Relaxed structures: La2Pd3AlSi4

One point defect at a time was put into La2Pd3AlSi4: Si vacancy (site 1 of 3); H interstitial. The perfect cell has 40 atoms. Its lattice was held, and the atoms relaxed.

A neutral Si vacancy (site 1 of 3) in La2Pd3AlSi4 (P-4m2), 40-atom cell, relaxed in r2SCAN:
{"group": "I-4m2", "cell": {"a": 8.455, "c": 20.681}, "sites": [["Al", "2a", 0, 0, 0], ["Al", "2b", 0, 0, 0.5], ["Al", "4f", 0, 0.5, 0], ["La", "8i", 0, 0.2468, 0.6295], ["La", "8i", 0, 0.2502, 0.1295], ["Pd", "8g", 0.2499, 0.2499, 0], ["Pd", "8i", 0, 0.2507, 0.3089], ["Pd", "8i", 0, 0.2539, 0.81], ["Si", "2d", 0, 0.5, 0.75], ["Si", "4e", 0, 0, 0.2472], ["Si", "8h", 0.2477, 0.2523, 0.25], ["Si", "8i", 0, 0.2506, 0.9291], ["Si", "8i", 0, 0.2522, 0.4287]]}

A neutral Si vacancy (site 1 of 3) in La2Pd3AlSi4 (P-4m2), 40-atom cell, relaxed in PBEsol:
{"group": "I-4m2", "cell": {"a": 8.4, "c": 20.433}, "sites": [["Al", "2a", 0, 0, 0], ["Al", "2b", 0, 0, 0.5], ["Al", "4f", 0, 0.5, 0.0002], ["La", "8i", 0, 0.2463, 0.6296], ["La", "8i", 0, 0.2497, 0.1291], ["Pd", "8g", 0.2495, 0.2495, 0.5], ["Pd", "8i", 0, 0.2537, 0.8101], ["Pd", "8i", 0, 0.254, 0.3079], ["Si", "2d", 0, 0.5, 0.75], ["Si", "4e", 0, 0, 0.2476], ["Si", "8h", 0.2484, 0.2516, 0.25], ["Si", "8i", 0, 0.2508, 0.9288], ["Si", "8i", 0, 0.2521, 0.4278]]}

A neutral Si vacancy (site 1 of 3) in La2Pd3AlSi4 (P-4m2), 40-atom cell, relaxed in r2SCAN+SOC:
{"group": "I-4m2", "cell": {"a": 8.455, "c": 20.673}, "sites": [["Al", "2a", 0, 0, 0], ["Al", "2b", 0, 0, 0.5], ["Al", "4f", 0, 0.5, 0], ["La", "8i", 0, 0.2469, 0.6294], ["La", "8i", 0, 0.2502, 0.1294], ["Pd", "8g", 0.2499, 0.2499, 0], ["Pd", "8i", 0, 0.2507, 0.3089], ["Pd", "8i", 0, 0.2539, 0.81], ["Si", "2d", 0, 0.5, 0.75], ["Si", "4e", 0, 0, 0.2473], ["Si", "8h", 0.2477, 0.2523, 0.25], ["Si", "8i", 0, 0.2506, 0.9292], ["Si", "8i", 0, 0.2522, 0.4287]]}

A neutral H interstitial in La2Pd3AlSi4 (P-4m2), 40-atom cell, relaxed in r2SCAN:
41
Lattice="8.4551 0 0 0 8.4551 0 4.2276 -4.2276 10.3403" pbc="T T T"
Al 6.341 2.114 0.012
Pd 0.062 4.262 0.031
Pd 4.166 4.262 0.031
Al 6.341 6.341 0.003
Pd 0.062 8.421 0.031
Pd 4.166 8.421 0.031
Si 6.341 -0.003 1.455
Si 2.114 0.058 1.491
Si 2.114 4.169 1.491
Si 6.341 4.23 1.455
H 2.114 6.341 1.71
La 4.23 2.114 2.67
La 8.453 2.114 2.67
La 4.229 6.341 2.677
La 8.454 6.341 2.677
Pd 6.341 -0.001 3.945
Pd 6.341 4.228 3.945
Pd 2.114 0.003 3.963
Pd 2.114 4.225 3.963
Si 6.341 -2.114 5.186
Si 10.569 -2.114 5.189
Si 4.231 -0.004 5.183
Si 8.451 -0.004 5.183
Si 6.341 2.114 5.179
Si 10.569 2.114 5.185
Si 4.231 4.231 5.183
Si 8.451 4.231 5.183
Pd 4.227 -2.114 6.418
Pd 8.456 -2.114 6.418
Pd 4.226 2.114 6.402
Pd 8.457 2.114 6.402
La 6.341 -0.002 7.68
La 10.569 -0.002 7.702
La 6.341 4.229 7.68
La 10.569 4.23 7.702
Si 4.226 -2.114 8.903
Si 8.456 -2.114 8.903
Si 4.223 2.114 8.88
Si 8.459 2.114 8.88
Al 6.341 -2.114 10.333
Al 6.341 2.114 10.278

A neutral H interstitial in La2Pd3AlSi4 (P-4m2), 40-atom cell, relaxed in PBEsol:
41
Lattice="8.4004 0 0 0 8.4004 0 4.2002 -4.2002 10.2166" pbc="T T T"
Al 6.3 2.1 0.011
Pd 0.052 4.233 0.028
Pd 4.148 4.233 0.028
Al 6.3 6.3 0.002
Pd 0.052 8.368 0.028
Pd 4.148 8.368 0.028
Si 6.3 -0.001 1.448
Si 6.3 4.202 1.448
Si 2.1 0.046 1.481
Si 2.1 4.154 1.481
H 2.1 6.3 1.73
La 4.202 2.1 2.638
La 8.398 2.1 2.638
La 4.208 6.3 2.649
La 8.393 6.3 2.649
Pd 2.1 0 3.912
Pd 6.3 0 3.895
Pd 2.1 4.2 3.912
Pd 6.3 4.201 3.895
Si 6.3 -2.1 5.126
Si 10.5 -2.1 5.128
Si 4.204 -0.004 5.121
Si 8.397 -0.004 5.121
Si 6.3 2.1 5.116
Si 10.5 2.1 5.118
Si 4.204 4.204 5.121
Si 8.397 4.204 5.121
Pd 4.199 -2.1 6.344
Pd 8.401 -2.1 6.344
Pd 4.197 2.1 6.325
Pd 8.403 2.1 6.325
La 6.3 -0.002 7.589
La 10.5 -0.003 7.611
La 6.3 4.202 7.589
La 10.5 4.203 7.611
Si 4.199 -2.1 8.787
Si 8.401 -2.1 8.787
Si 4.192 2.1 8.758
Si 8.409 2.1 8.758
Al 6.3 2.1 10.145
Al 6.3 -2.1 10.21

A neutral H interstitial in La2Pd3AlSi4 (P-4m2), 40-atom cell, relaxed in r2SCAN+SOC:
41
Lattice="8.455 0 0 0 8.455 0 4.2275 -4.2275 10.3366" pbc="T T T"
Al 6.341 2.114 0.012
Pd 0.061 4.262 0.031
Pd 4.166 4.262 0.031
Al 6.341 6.341 0.003
Pd 0.061 8.421 0.031
Pd 4.166 8.421 0.031
Si 6.341 -0.002 1.455
Si 2.114 0.058 1.49
Si 2.114 4.169 1.49
Si 6.341 4.23 1.455
H 2.114 6.341 1.71
La 4.23 2.114 2.669
La 8.453 2.114 2.669
La 4.229 6.341 2.676
La 8.453 6.341 2.676
Pd 6.341 -0.001 3.943
Pd 6.341 4.228 3.943
Pd 2.114 0.003 3.961
Pd 2.114 4.225 3.961
Si 6.341 -2.114 5.184
Si 10.569 -2.114 5.187
Si 4.231 -0.004 5.182
Si 8.451 -0.004 5.182
Si 6.341 2.114 5.177
Si 10.569 2.114 5.183
Si 4.231 4.231 5.182
Si 8.451 4.231 5.182
Pd 4.227 -2.114 6.416
Pd 8.456 -2.114 6.416
Pd 4.225 2.114 6.4
Pd 8.457 2.114 6.4
La 6.341 -0.001 7.678
La 10.569 -0.002 7.699
La 6.341 4.229 7.678
La 10.569 4.23 7.699
Si 4.226 -2.114 8.9
Si 8.456 -2.114 8.9
Si 4.223 2.114 8.877
Si 8.459 2.114 8.877
Al 6.341 -2.114 10.33
Al 6.341 2.114 10.274
